Relaxed structures: MgAl2SnO6

In MgAl2SnO6, every Sn atom was replaced by Si, Ge, Hf or Pb. Each began in the structure of MgAl2SnO6, and the atoms and the lattice relaxed within its symmetry.

MgAl2SnO6 (P-3m1), relaxed in r2SCAN+D3(BJ) (VASP):
{"group": "P-3m1", "cell": {"a": 3.079, "c": 13.428}, "sites": [["Al", "2d", "1/3", "2/3", 0.2074], ["Mg", "1a", 0, 0, 0], ["O", "2c", 0, 0, 0.2473], ["O", "2d", "1/3", "2/3", 0.0814], ["O", "2d", "1/3", "2/3", 0.4227], ["Sn", "1b", 0, 0, 0.5]]}

MgAl2SiO6 (P-3m1), relaxed in r2SCAN+D3(BJ) (VASP):
{"group": "P-3m1", "cell": {"a": 2.886, "c": 13.767}, "sites": [["Al", "2d", "1/3", "2/3", 0.2052], ["Mg", "1a", 0, 0, 0], ["O", "2c", 0, 0, 0.2503], ["O", "2d", "1/3", "2/3", 0.0829], ["O", "2d", "1/3", "2/3", 0.439], ["Si", "1b", 0, 0, 0.5]]}

MgAl2SiO6 (P-3m1), relaxed in rev-vdW-DF2 (VASP):
{"group": "P-3m1", "cell": {"a": 2.916, "c": 13.884}, "sites": [["Al", "2d", "1/3", "2/3", 0.2051], ["Mg", "1a", 0, 0, 0], ["O", "2c", 0, 0, 0.2504], ["O", "2d", "1/3", "2/3", 0.0827], ["O", "2d", "1/3", "2/3", 0.4389], ["Si", "1b", 0, 0, 0.5]]}

MgAl2GeO6 (P-3m1), relaxed in rev-vdW-DF2 (VASP):
{"group": "P-3m1", "cell": {"a": 2.986, "c": 13.819}, "sites": [["Al", "2d", "1/3", "2/3", 0.2052], ["Ge", "1b", 0, 0, 0.5], ["Mg", "1a", 0, 0, 0], ["O", "2c", 0, 0, 0.2479], ["O", "2d", "1/3", "2/3", 0.0818], ["O", "2d", "1/3", "2/3", 0.4321]]}

MgAl2HfO6 (P-3m1), unstable to distortion according to a learned potential, relaxed in r2SCAN+D3(BJ) (VASP):
{"group": "P-3m1", "cell": {"a": 3.102, "c": 13.171}, "sites": [["Al", "2d", "1/3", "2/3", 0.211], ["Hf", "1b", 0, 0, 0.5], ["Mg", "1a", 0, 0, 0], ["O", "2c", 0, 0, 0.251], ["O", "2d", "1/3", "2/3", 0.0826], ["O", "2d", "1/3", "2/3", 0.4244]]}

MgAl2HfO6 (P-3m1), unstable to distortion according to a learned potential, relaxed in rev-vdW-DF2 (VASP):
{"group": "P-3m1", "cell": {"a": 3.126, "c": 13.278}, "sites": [["Al", "2d", "1/3", "2/3", 0.2111], ["Hf", "1b", 0, 0, 0.5], ["Mg", "1a", 0, 0, 0], ["O", "2c", 0, 0, 0.2515], ["O", "2d", "1/3", "2/3", 0.0826], ["O", "2d", "1/3", "2/3", 0.4247]]}

MgAl2PbO6 (P-3m1), relaxed in rev-vdW-DF2 (VASP) (doubtful: two programs disagree under rev-vdW-DF2):
{"group": "P-3m1", "cell": {"a": 3.18, "c": 13.194}, "sites": [["Al", "2d", "1/3", "2/3", 0.2128], ["Mg", "1a", 0, 0, 0], ["O", "2c", 0, 0, 0.2469], ["O", "2d", "1/3", "2/3", 0.082], ["O", "2d", "1/3", "2/3", 0.4101], ["Pb", "1b", 0, 0, 0.5]]}

MgAl2GeO6 (P-3m1), held on the lattice of MgAl2SnO6, relaxed in r2SCAN+D3(BJ) (VASP):
{"group": "P-3m1", "cell": {"a": 3.079, "c": 13.43}, "sites": [["Al", "2d", "1/3", "2/3", 0.2083], ["Ge", "1b", 0, 0, 0.5], ["Mg", "1a", 0, 0, 0], ["O", "2c", 0, 0, 0.248], ["O", "2d", "1/3", "2/3", 0.0819], ["O", "2d", "1/3", "2/3", 0.4341]]}

MgAl2GeO6 (P-3m1), held on the lattice of MgAl2SnO6, relaxed in rev-vdW-DF2 (VASP):
{"group": "P-3m1", "cell": {"a": 3.107, "c": 13.541}, "sites": [["Al", "2d", "1/3", "2/3", 0.2083], ["Ge", "1b", 0, 0, 0.5], ["Mg", "1a", 0, 0, 0], ["O", "2c", 0, 0, 0.2477], ["O", "2d", "1/3", "2/3", 0.0817], ["O", "2d", "1/3", "2/3", 0.4333]]}
